Relaxed structures: CuInO2

In CuInO2, every In atom was replaced by Sc or Ga. Each began in the structure of CuInO2, and the atoms and the lattice relaxed within its symmetry.

CuInO2 (R-3m), relaxed in PBEsol+U (Quantum ESPRESSO):
{"group": "R-3m", "cell": {"a": 3.302, "c": 17.423}, "sites": [["Cu", "3a", 0, 0, 0], ["In", "3b", 0, 0, 0.5], ["O", "6c", 0, 0, 0.1059]]}

CuInO2 (R-3m), relaxed in r2SCAN+SOC (our DFT code):
{"group": "R-3m", "cell": {"a": 3.307, "c": 17.318}, "sites": [["Cu", "3a", 0, 0, 0], ["In", "3b", 0, 0, 0.5], ["O", "6c", 0, 0, 0.1056]]}

CuInO2 (R-3m), relaxed in AM05 (SIESTA):
{"group": "R-3m", "cell": {"a": 3.336, "c": 17.366}, "sites": [["Cu", "3a", 0, 0, 0], ["In", "3b", 0, 0, 0.5], ["O", "6c", 0, 0, 0.1055]]}

CuScO2 (R-3m), relaxed in r2SCAN+SOC (our DFT code):
{"group": "R-3m", "cell": {"a": 3.216, "c": 17.031}, "sites": [["Cu", "3a", 0, 0, 0], ["O", "6c", 0, 0, 0.107], ["Sc", "3b", 0, 0, 0.5]]}

CuGaO2 (R-3m), relaxed in PBEsol+U (Quantum ESPRESSO):
{"group": "R-3m", "cell": {"a": 2.981, "c": 17.232}, "sites": [["Cu", "3a", 0, 0, 0], ["Ga", "3b", 0, 0, 0.5], ["O", "6c", 0, 0, 0.1079]]}

CuGaO2 (R-3m), relaxed in r2SCAN+SOC (our DFT code):
{"group": "R-3m", "cell": {"a": 2.966, "c": 17.149}, "sites": [["Cu", "3a", 0, 0, 0], ["Ga", "3b", 0, 0, 0.5], ["O", "6c", 0, 0, 0.1079]]}

CuGaO2 (R-3m), held on the lattice of CuInO2, relaxed in r2SCAN (our DFT code):
{"group": "R-3m", "cell": {"a": 3.307, "c": 17.318}, "sites": [["Cu", "3a", 0, 0, 0], ["Ga", "3b", 0, 0, 0.5], ["O", "6c", 0, 0, 0.1104]]}

CuGaO2 (R-3m), held on the lattice of CuInO2, relaxed in PBEsol (our DFT code):
{"group": "R-3m", "cell": {"a": 3.309, "c": 17.259}, "sites": [["Cu", "3a", 0, 0, 0], ["Ga", "3b", 0, 0, 0.5], ["O", "6c", 0, 0, 0.1099]]}

CuGaO2 (R-3m), held on the lattice of CuInO2, relaxed in r2SCAN+SOC (our DFT code):
{"group": "R-3m", "cell": {"a": 3.307, "c": 17.318}, "sites": [["Cu", "3a", 0, 0, 0], ["Ga", "3b", 0, 0, 0.5], ["O", "6c", 0, 0, 0.1104]]}
